Relaxed structures: Ti4CdAlC2

One point defect at a time was put into Ti4CdAlC2: Al vacancy; C-on-Al antisite. The perfect cell has 32 atoms. Its lattice was held, and the atoms relaxed.

A neutral Al vacancy in Ti4CdAlC2 (P-6m2), 32-atom cell, relaxed in PBE (VASP):
{"group": "P-6m2", "cell": {"a": 6.167, "c": 14.158}, "sites": [["Al", "3j", 0.0011, 0.5006, 0], ["C", "2i", "2/3", "1/3", 0.2422], ["C", "6n", 0.1664, 0.3329, 0.2403], ["Cd", "1d", "1/3", "2/3", 0.5], ["Cd", "3k", 0.3331, 0.1666, 0.5], ["Ti", "2g", 0, 0, 0.3196], ["Ti", "2h", "1/3", "2/3", 0.1596], ["Ti", "6n", 0.0023, 0.5011, 0.3207], ["Ti", "6n", 0.3393, 0.1696, 0.1607]]}

A neutral C-on-Al antisite in Ti4CdAlC2 (P-6m2), 32-atom cell, relaxed in PBE (VASP):
{"group": "Amm2", "cell": {"a": 14.158, "b": 6.167, "c": 10.681}, "sites": [["Al", "2a", 0, 0, 0.6785], ["Al", "4d", 0, 0.2431, 0.429], ["C", "2a", 0, 0, 0.0696], ["C", "4c", 0.2375, 0, 0.838], ["C", "4c", 0.2384, 0, 0.3382], ["C", "8f", 0.238, 0.2488, 0.0887], ["Cd", "2b", 0.5, 0, 0.0044], ["Cd", "2b", 0.5, 0, 0.5047], ["Cd", "4e", 0.5, 0.2495, 0.2547], ["Ti", "4c", 0.1513, 0, 0.0067], ["Ti", "4c", 0.159, 0, 0.5052], ["Ti", "4c", 0.3176, 0, 0.1713], ["Ti", "4c", 0.3182, 0, 0.6722], ["Ti", "8f", 0.1569, 0.2494, 0.7555], ["Ti", "8f", 0.3178, 0.2483, 0.9218]]}
